Relaxed structures: Ga6P5Sb

In Ga6P5Sb, one Ga atom in 24 (site 2 of 6) was replaced by In or Sn. All runs used one cell of 48 atoms, in which the atoms and the lattice relaxed.

Ga6P5Sb (P3m1), relaxed in r2SCAN+rVV10:
{"group": "P3m1", "cell": {"a": 3.909, "c": 19.382}, "sites": [["Ga", "1a", 0, 0, 0.1808], ["Ga", "1a", 0, 0, 0.5027], ["Ga", "1a", 0, 0, 0.8256], ["Ga", "1b", "1/3", "2/3", 0.341], ["Ga", "1b", "1/3", "2/3", 0.6641], ["Ga", "1b", "1/3", "2/3", 0.9871], ["P", "1a", 0, 0, 0.3014], ["P", "1a", 0, 0, 0.6247], ["P", "1a", 0, 0, 0.9482], ["P", "1b", "1/3", "2/3", 0.4631], ["P", "1b", "1/3", "2/3", 0.7864], ["Sb", "1b", "1/3", "2/3", 0.1229]]}

Ga6P5Sb (P3m1), relaxed in r2SCAN0:
{"group": "P3m1", "cell": {"a": 3.905, "c": 19.378}, "sites": [["Ga", "1a", 0, 0, 0.18], ["Ga", "1a", 0, 0, 0.5024], ["Ga", "1a", 0, 0, 0.8263], ["Ga", "1b", "1/3", "2/3", 0.3404], ["Ga", "1b", "1/3", "2/3", 0.6644], ["Ga", "1b", "1/3", "2/3", 0.9879], ["P", "1a", 0, 0, 0.3009], ["P", "1a", 0, 0, 0.6246], ["P", "1a", 0, 0, 0.9486], ["P", "1b", "1/3", "2/3", 0.4626], ["P", "1b", "1/3", "2/3", 0.7866], ["Sb", "1b", "1/3", "2/3", 0.1233]]}

In substituting for Ga (site 2 of 6) in Ga6P5Sb (P3m1), 1 in 24, relaxed in r2SCAN:
{"group": "P3m1", "cell": {"a": 7.87, "c": 19.508}, "sites": [["Ga", "1a", 0, 0, 0.336], ["Ga", "1a", 0, 0, 0.6592], ["Ga", "1b", "1/3", "2/3", 0.1749], ["Ga", "1b", "1/3", "2/3", 0.4973], ["Ga", "1b", "1/3", "2/3", 0.8192], ["Ga", "3d", 0.0004, 0.5002, 0.3369], ["Ga", "3d", 0.0004, 0.5002, 0.658], ["Ga", "3d", 0.3329, 0.1664, 0.4974], ["Ga", "3d", 0.3353, 0.1677, 0.1761], ["Ga", "3d", 0.3396, 0.1698, 0.8175], ["Ga", "3d", 0.5006, 0.0013, 0.0136], ["In", "1a", 0, 0, 0.0095], ["P", "1a", 0, 0, 0.2138], ["P", "1a", 0, 0, 0.5372], ["P", "1b", "1/3", "2/3", 0.0522], ["P", "1b", "1/3", "2/3", 0.3758], ["P", "1b", "1/3", "2/3", 0.6984], ["P", "3d", 0.0003, 0.5001, 0.5364], ["P", "3d", 0.0009, 0.5005, 0.2151], ["P", "3d", 0.333, 0.1665, 0.3756], ["P", "3d", 0.3352, 0.1676, 0.6973], ["P", "3d", 0.3464, 0.1732, 0.0544], ["Sb", "1a", 0, 0, 0.8679], ["Sb", "3d", 0.0005, 0.5003, 0.8773]]}

In substituting for Ga (site 2 of 6) in Ga6P5Sb (P3m1), 1 in 24, relaxed in PBEsol:
{"group": "P3m1", "cell": {"a": 7.849, "c": 19.427}, "sites": [["Ga", "1a", 0, 0, 0.3363], ["Ga", "1a", 0, 0, 0.6589], ["Ga", "1b", "1/3", "2/3", 0.1755], ["Ga", "1b", "1/3", "2/3", 0.4971], ["Ga", "1b", "1/3", "2/3", 0.8184], ["Ga", "3d", 0.0003, 0.5002, 0.3372], ["Ga", "3d", 0.0005, 0.5002, 0.6573], ["Ga", "3d", 0.3327, 0.1664, 0.4973], ["Ga", "3d", 0.3352, 0.1676, 0.1767], ["Ga", "3d", 0.3403, 0.1701, 0.8168], ["Ga", "3d", 0.5005, 0.0009, 0.0147], ["In", "1a", 0, 0, 0.0101], ["P", "1a", 0, 0, 0.2139], ["P", "1a", 0, 0, 0.5368], ["P", "1b", "1/3", "2/3", 0.0525], ["P", "1b", "1/3", "2/3", 0.3755], ["P", "1b", "1/3", "2/3", 0.6977], ["P", "3d", 0.0003, 0.5001, 0.5358], ["P", "3d", 0.001, 0.5005, 0.2151], ["P", "3d", 0.333, 0.1665, 0.3755], ["P", "3d", 0.3353, 0.1676, 0.6966], ["P", "3d", 0.3462, 0.1731, 0.0547], ["Sb", "1a", 0, 0, 0.8682], ["Sb", "3d", 0.0007, 0.5003, 0.878]]}

In substituting for Ga (site 2 of 6) in Ga6P5Sb (P3m1), 1 in 24, relaxed in r2SCAN+rVV10:
{"group": "P3m1", "cell": {"a": 7.842, "c": 19.454}, "sites": [["Ga", "1a", 0, 0, 0.336], ["Ga", "1a", 0, 0, 0.6592], ["Ga", "1b", "1/3", "2/3", 0.1749], ["Ga", "1b", "1/3", "2/3", 0.4972], ["Ga", "1b", "1/3", "2/3", 0.819], ["Ga", "3d", 0.0004, 0.5002, 0.3369], ["Ga", "3d", 0.0004, 0.5002, 0.6579], ["Ga", "3d", 0.3328, 0.1664, 0.4974], ["Ga", "3d", 0.3353, 0.1676, 0.1761], ["Ga", "3d", 0.3401, 0.17, 0.8174], ["Ga", "3d", 0.5006, 0.0012, 0.0137], ["In", "1a", 0, 0, 0.0093], ["P", "1a", 0, 0, 0.2138], ["P", "1a", 0, 0, 0.5372], ["P", "1b", "1/3", "2/3", 0.0522], ["P", "1b", "1/3", "2/3", 0.3758], ["P", "1b", "1/3", "2/3", 0.6984], ["P", "3d", 0.0003, 0.5001, 0.5364], ["P", "3d", 0.0009, 0.5005, 0.2151], ["P", "3d", 0.333, 0.1665, 0.3756], ["P", "3d", 0.3353, 0.1677, 0.6973], ["P", "3d", 0.3464, 0.1732, 0.0545], ["Sb", "1a", 0, 0, 0.8678], ["Sb", "3d", 0.0007, 0.5003, 0.8776]]}

In substituting for Ga (site 2 of 6) in Ga6P5Sb (P3m1), 1 in 24, relaxed in r2SCAN0:
{"group": "P3m1", "cell": {"a": 7.837, "c": 19.438}, "sites": [["Ga", "1a", 0, 0, 0.3357], ["Ga", "1a", 0, 0, 0.6598], ["Ga", "1b", "1/3", "2/3", 0.1742], ["Ga", "1b", "1/3", "2/3", 0.4975], ["Ga", "1b", "1/3", "2/3", 0.8201], ["Ga", "3d", 0.0003, 0.5002, 0.3365], ["Ga", "3d", 0.0005, 0.5002, 0.6586], ["Ga", "3d", 0.3329, 0.1664, 0.4976], ["Ga", "3d", 0.3354, 0.1677, 0.1754], ["Ga", "3d", 0.3391, 0.1695, 0.8182], ["Ga", "3d", 0.5007, 0.0013, 0.0128], ["In", "1a", 0, 0, 0.0092], ["P", "1a", 0, 0, 0.2135], ["P", "1a", 0, 0, 0.5375], ["P", "1b", "1/3", "2/3", 0.0517], ["P", "1b", "1/3", "2/3", 0.3759], ["P", "1b", "1/3", "2/3", 0.699], ["P", "3d", 0.0003, 0.5001, 0.5368], ["P", "3d", 0.0009, 0.5005, 0.2148], ["P", "3d", 0.333, 0.1665, 0.3757], ["P", "3d", 0.3351, 0.1676, 0.6978], ["P", "3d", 0.3461, 0.173, 0.054], ["Sb", "1a", 0, 0, 0.8684], ["Sb", "3d", 0.0002, 0.5001, 0.877]]}

In substituting for Ga (site 2 of 6) in Ga6P5Sb (P3m1), 1 in 24, relaxed in HSE06:
{"group": "P3m1", "cell": {"a": 7.885, "c": 19.546}, "sites": [["Ga", "1a", 0, 0, 0.3357], ["Ga", "1a", 0, 0, 0.6597], ["Ga", "1b", "1/3", "2/3", 0.1743], ["Ga", "1b", "1/3", "2/3", 0.4975], ["Ga", "1b", "1/3", "2/3", 0.8199], ["Ga", "3d", 0.0003, 0.5002, 0.3366], ["Ga", "3d", 0.0005, 0.5002, 0.6585], ["Ga", "3d", 0.3329, 0.1664, 0.4976], ["Ga", "3d", 0.3353, 0.1676, 0.1755], ["Ga", "3d", 0.3392, 0.1696, 0.8182], ["Ga", "3d", 0.5006, 0.0013, 0.0131], ["In", "1a", 0, 0, 0.0093], ["P", "1a", 0, 0, 0.2136], ["P", "1a", 0, 0, 0.5374], ["P", "1b", "1/3", "2/3", 0.0518], ["P", "1b", "1/3", "2/3", 0.3758], ["P", "1b", "1/3", "2/3", 0.6987], ["P", "3d", 0.0003, 0.5001, 0.5367], ["P", "3d", 0.0009, 0.5004, 0.2148], ["P", "3d", 0.333, 0.1665, 0.3756], ["P", "3d", 0.3351, 0.1676, 0.6976], ["P", "3d", 0.3458, 0.1729, 0.054], ["Sb", "1a", 0, 0, 0.8683], ["Sb", "3d", 0.0003, 0.5001, 0.8771]]}

Sn substituting for Ga (site 2 of 6) in Ga6P5Sb (P3m1), 1 in 24, spin-polarized, relaxed in r2SCAN:
{"group": "P3m1", "cell": {"a": 7.887, "c": 19.479}, "sites": [["Ga", "1a", 0, 0, 0.3358], ["Ga", "1a", 0, 0, 0.659], ["Ga", "1b", "1/3", "2/3", 0.1758], ["Ga", "1b", "1/3", "2/3", 0.4972], ["Ga", "1b", "1/3", "2/3", 0.8184], ["Ga", "3d", 0.0001, 0.5001, 0.6578], ["Ga", "3d", 0.0005, 0.5002, 0.3371], ["Ga", "3d", 0.002, 0.501, 0.0128], ["Ga", "3d", 0.3329, 0.1664, 0.4972], ["Ga", "3d", 0.3365, 0.1682, 0.1773], ["Ga", "3d", 0.3416, 0.1708, 0.8177], ["P", "1a", 0, 0, 0.213], ["P", "1a", 0, 0, 0.5369], ["P", "1b", "1/3", "2/3", 0.0529], ["P", "1b", "1/3", "2/3", 0.3756], ["P", "1b", "1/3", "2/3", 0.6977], ["P", "3d", 0, 0.5, 0.5362], ["P", "3d", 0.0012, 0.5006, 0.2149], ["P", "3d", 0.3328, 0.1664, 0.3753], ["P", "3d", 0.3349, 0.1675, 0.6973], ["P", "3d", 0.3528, 0.1764, 0.0552], ["Sb", "1a", 0, 0, 0.8669], ["Sb", "3d", 0.0017, 0.5008, 0.877], ["Sn", "1a", 0, 0, 0.0116]]}

Sn substituting for Ga (site 2 of 6) in Ga6P5Sb (P3m1), 1 in 24, spin-polarized, relaxed in PBEsol:
{"group": "P3m1", "cell": {"a": 7.867, "c": 19.396}, "sites": [["Ga", "1a", 0, 0, 0.3362], ["Ga", "1a", 0, 0, 0.6593], ["Ga", "1b", "1/3", "2/3", 0.1764], ["Ga", "1b", "1/3", "2/3", 0.4974], ["Ga", "1b", "1/3", "2/3", 0.8173], ["Ga", "3d", 0.0003, 0.5002, 0.3374], ["Ga", "3d", 0.0034, 0.5017, 0.0135], ["Ga", "3d", 0.3326, 0.1663, 0.4976], ["Ga", "3d", 0.3359, 0.1679, 0.1775], ["Ga", "3d", 0.3436, 0.1718, 0.8175], ["Ga", "3d", 0.5, 0, 0.6574], ["P", "1a", 0, 0, 0.2132], ["P", "1a", 0, 0, 0.537], ["P", "1b", "1/3", "2/3", 0.0533], ["P", "1b", "1/3", "2/3", 0.3755], ["P", "1b", "1/3", "2/3", 0.6967], ["P", "3d", 0.0001, 0.5, 0.5357], ["P", "3d", 0.0011, 0.5005, 0.2149], ["P", "3d", 0.3328, 0.1664, 0.3753], ["P", "3d", 0.3352, 0.1676, 0.6969], ["P", "3d", 0.3521, 0.176, 0.055], ["Sb", "1a", 0, 0, 0.8657], ["Sb", "3d", 0.0032, 0.5016, 0.8778], ["Sn", "1a", 0, 0, 0.0108]]}

Sn substituting for Ga (site 2 of 6) in Ga6P5Sb (P3m1), 1 in 24, spin-polarized, relaxed in r2SCAN+rVV10:
{"group": "P3m1", "cell": {"a": 7.859, "c": 19.42}, "sites": [["Ga", "1a", 0, 0, 0.3357], ["Ga", "1a", 0, 0, 0.659], ["Ga", "1b", "1/3", "2/3", 0.1758], ["Ga", "1b", "1/3", "2/3", 0.4972], ["Ga", "1b", "1/3", "2/3", 0.8183], ["Ga", "3d", 0.0001, 0.5001, 0.6578], ["Ga", "3d", 0.0005, 0.5002, 0.337], ["Ga", "3d", 0.0025, 0.5012, 0.0128], ["Ga", "3d", 0.3328, 0.1664, 0.4972], ["Ga", "3d", 0.3363, 0.1681, 0.1773], ["Ga", "3d", 0.3421, 0.171, 0.8177], ["P", "1a", 0, 0, 0.2129], ["P", "1a", 0, 0, 0.537], ["P", "1b", "1/3", "2/3", 0.053], ["P", "1b", "1/3", "2/3", 0.3755], ["P", "1b", "1/3", "2/3", 0.6977], ["P", "3d", 0, 0.5, 0.5362], ["P", "3d", 0.0012, 0.5006, 0.2149], ["P", "3d", 0.3328, 0.1664, 0.3752], ["P", "3d", 0.3349, 0.1675, 0.6973], ["P", "3d", 0.3526, 0.1763, 0.0551], ["Sb", "1a", 0, 0, 0.867], ["Sb", "3d", 0.0019, 0.501, 0.8772], ["Sn", "1a", 0, 0, 0.0114]]}
